Relaxed structures: TiPtGe

In TiPtGe, a fraction x of the Pt atoms was replaced by Ni. Every composition used one cell of 12 atoms with 4 of these sites, and the atoms and the lattice relaxed.

TiPtGe (F-43m), relaxed in HSE06 (our DFT code):
{"group": "F-43m", "cell": {"a": 5.93}, "sites": [["Ge", "4b", 0, 0, 0.5], ["Pt", "4c", 0.25, 0.25, 0.25], ["Ti", "4a", 0, 0, 0]]}

TiPtGe (F-43m), relaxed in vdW-DF3-opt2 (Quantum ESPRESSO):
{"group": "F-43m", "cell": {"a": 5.945}, "sites": [["Ge", "4b", 0, 0, 0.5], ["Pt", "4c", 0.25, 0.25, 0.25], ["Ti", "4a", 0, 0, 0]]}

TiPtGe (F-43m), relaxed in r2SCAN+rVV10 (VASP):
{"group": "F-43m", "cell": {"a": 5.938}, "sites": [["Ge", "4b", 0, 0, 0.5], ["Pt", "4c", 0.25, 0.25, 0.25], ["Ti", "4a", 0, 0, 0]]}

TiPtGe (F-43m), relaxed in HISS (our DFT code):
{"group": "F-43m", "cell": {"a": 5.908}, "sites": [["Ge", "4b", 0, 0, 0.5], ["Pt", "4c", 0.25, 0.25, 0.25], ["Ti", "4a", 0, 0, 0]]}

Ti4NiPt3Ge4 (P-43m), relaxed in HSE06 (our DFT code):
{"group": "P-43m", "cell": {"a": 5.855}, "sites": [["Ge", "4e", 0.2566, 0.2566, 0.7434], ["Ni", "1b", 0.5, 0.5, 0.5], ["Pt", "3d", 0, 0, 0.5], ["Ti", "4e", 0.2572, 0.2572, 0.2572]]}

Ti4NiPt3Ge4 (P-43m), relaxed in r2SCAN+rVV10 (VASP):
{"group": "P-43m", "cell": {"a": 5.863}, "sites": [["Ge", "4e", 0.2571, 0.2571, 0.7429], ["Ni", "1b", 0.5, 0.5, 0.5], ["Pt", "3d", 0, 0, 0.5], ["Ti", "4e", 0.2573, 0.2573, 0.2573]]}

Ti4NiPt3Ge4 (P-43m), relaxed in HISS (our DFT code):
{"group": "P-43m", "cell": {"a": 5.832}, "sites": [["Ge", "4e", 0.2561, 0.2561, 0.7439], ["Ni", "1b", 0.5, 0.5, 0.5], ["Pt", "3d", 0, 0, 0.5], ["Ti", "4e", 0.2577, 0.2577, 0.2577]]}

Ti2NiPtGe2 (P-4m2), relaxed in HSE06 (our DFT code):
{"group": "P-4m2", "cell": {"a": 4.063, "c": 5.837}, "sites": [["Ge", "2g", 0, 0.5, 0.7372], ["Ni", "1c", 0.5, 0.5, 0.5], ["Pt", "1a", 0, 0, 0], ["Ti", "2g", 0, 0.5, 0.2651]]}

Ti2NiPtGe2 (P-4m2), relaxed in LDA (VASP):
{"group": "P-4m2", "cell": {"a": 4.023, "c": 5.81}, "sites": [["Ge", "2g", 0, 0.5, 0.7352], ["Ni", "1c", 0.5, 0.5, 0.5], ["Pt", "1a", 0, 0, 0], ["Ti", "2g", 0, 0.5, 0.2659]]}

Ti2NiPtGe2 (P-4m2), relaxed in vdW-DF3-opt2 (Quantum ESPRESSO):
{"group": "P-4m2", "cell": {"a": 4.065, "c": 5.868}, "sites": [["Ge", "2g", 0, 0.5, 0.7354], ["Ni", "1c", 0.5, 0.5, 0.5], ["Pt", "1a", 0, 0, 0], ["Ti", "2g", 0, 0.5, 0.2652]]}

Ti2NiPtGe2 (P-4m2), relaxed in r2SCAN+rVV10 (VASP):
{"group": "P-4m2", "cell": {"a": 4.066, "c": 5.852}, "sites": [["Ge", "2g", 0, 0.5, 0.7366], ["Ni", "1c", 0.5, 0.5, 0.5], ["Pt", "1a", 0, 0, 0], ["Ti", "2g", 0, 0.5, 0.2653]]}

Ti2NiPtGe2 (P-4m2), relaxed in HISS (our DFT code):
{"group": "P-4m2", "cell": {"a": 4.046, "c": 5.814}, "sites": [["Ge", "2g", 0, 0.5, 0.7379], ["Ni", "1c", 0.5, 0.5, 0.5], ["Pt", "1a", 0, 0, 0], ["Ti", "2g", 0, 0.5, 0.2659]]}

Ti4Ni3PtGe4 (P-43m), relaxed in HSE06 (our DFT code):
{"group": "P-43m", "cell": {"a": 5.695}, "sites": [["Ge", "4e", 0.256, 0.256, 0.256], ["Ni", "3c", 0, 0.5, 0.5], ["Pt", "1a", 0, 0, 0], ["Ti", "4e", 0.2577, 0.2577, 0.7423]]}

Ti4Ni3PtGe4 (P-43m), relaxed in r2SCAN+rVV10 (VASP):
{"group": "P-43m", "cell": {"a": 5.701}, "sites": [["Ge", "4e", 0.256, 0.256, 0.256], ["Ni", "3c", 0, 0.5, 0.5], ["Pt", "1a", 0, 0, 0], ["Ti", "4e", 0.2579, 0.2579, 0.7421]]}

Ti4Ni3PtGe4 (P-43m), relaxed in HISS (our DFT code):
{"group": "P-43m", "cell": {"a": 5.669}, "sites": [["Ge", "4e", 0.2557, 0.2557, 0.2557], ["Ni", "3c", 0, 0.5, 0.5], ["Pt", "1a", 0, 0, 0], ["Ti", "4e", 0.258, 0.258, 0.742]]}

TiNiGe (F-43m), relaxed in HSE06 (our DFT code):
{"group": "F-43m", "cell": {"a": 5.604}, "sites": [["Ge", "4b", 0, 0, 0.5], ["Ni", "4c", 0.25, 0.25, 0.25], ["Ti", "4a", 0, 0, 0]]}

TiNiGe (F-43m), relaxed in LDA (VASP):
{"group": "F-43m", "cell": {"a": 5.551}, "sites": [["Ge", "4b", 0, 0, 0.5], ["Ni", "4c", 0.25, 0.25, 0.25], ["Ti", "4a", 0, 0, 0]]}

TiNiGe (F-43m), relaxed in r2SCAN+rVV10 (VASP):
{"group": "F-43m", "cell": {"a": 5.61}, "sites": [["Ge", "4b", 0, 0, 0.5], ["Ni", "4c", 0.25, 0.25, 0.25], ["Ti", "4a", 0, 0, 0]]}

TiNiGe (F-43m), relaxed in HISS (our DFT code):
{"group": "F-43m", "cell": {"a": 5.578}, "sites": [["Ge", "4b", 0, 0, 0.5], ["Ni", "4c", 0.25, 0.25, 0.25], ["Ti", "4a", 0, 0, 0]]}
